Relaxed structures: Cd3SSe2

In Cd3SSe2, one Cd atom in 12 (next to 6 Se) was replaced by Al, Ga or In. All runs used one cell of 24 atoms, in which the atoms and the lattice relaxed.

Cd3SSe2 (P-3m1), relaxed in PBE (GPAW):
{"group": "P-3m1", "cell": {"a": 3.991, "c": 9.796}, "sites": [["Cd", "1a", 0, 0, 0], ["Cd", "2d", "1/3", "2/3", 0.6581], ["S", "1b", 0, 0, 0.5], ["Se", "2d", "1/3", "2/3", 0.171]]}

Al substituting for Cd (next to 6 Se) in Cd3SSe2 (P-3m1), 1 in 12, relaxed in PBE (GPAW):
{"group": "P-3m1", "cell": {"a": 7.954, "c": 9.739}, "sites": [["Al", "1a", 0, 0, 0], ["Cd", "2d", "1/3", "2/3", 0.6569], ["Cd", "3e", 0, 0.5, 0], ["Cd", "6i", 0.1668, 0.3336, 0.3417], ["S", "1b", 0, 0, 0.5], ["S", "3f", 0, 0.5, 0.5], ["Se", "2d", "1/3", "2/3", 0.1728], ["Se", "6i", 0.1581, 0.3162, 0.8396]]}

Ga substituting for Cd (next to 6 Se) in Cd3SSe2 (P-3m1), 1 in 12, relaxed in PBE (GPAW):
{"group": "P-3m1", "cell": {"a": 7.957, "c": 9.761}, "sites": [["Cd", "2d", "1/3", "2/3", 0.6599], ["Cd", "3e", 0, 0.5, 0], ["Cd", "6i", 0.1671, 0.3341, 0.342], ["Ga", "1a", 0, 0, 0], ["S", "1b", 0, 0, 0.5], ["S", "3f", 0, 0.5, 0.5], ["Se", "2d", "1/3", "2/3", 0.1732], ["Se", "6i", 0.1626, 0.3252, 0.8354]]}

In substituting for Cd (next to 6 Se) in Cd3SSe2 (P-3m1), 1 in 12, relaxed in PBE (GPAW):
{"group": "P-3m1", "cell": {"a": 7.998, "c": 9.803}, "sites": [["Cd", "2d", "1/3", "2/3", 0.6542], ["Cd", "3e", 0, 0.5, 0], ["Cd", "6i", 0.1672, 0.3343, 0.3425], ["In", "1a", 0, 0, 0], ["S", "1b", 0, 0, 0.5], ["S", "3f", 0, 0.5, 0.5], ["Se", "2d", "1/3", "2/3", 0.1717], ["Se", "6i", 0.1662, 0.3324, 0.8306]]}
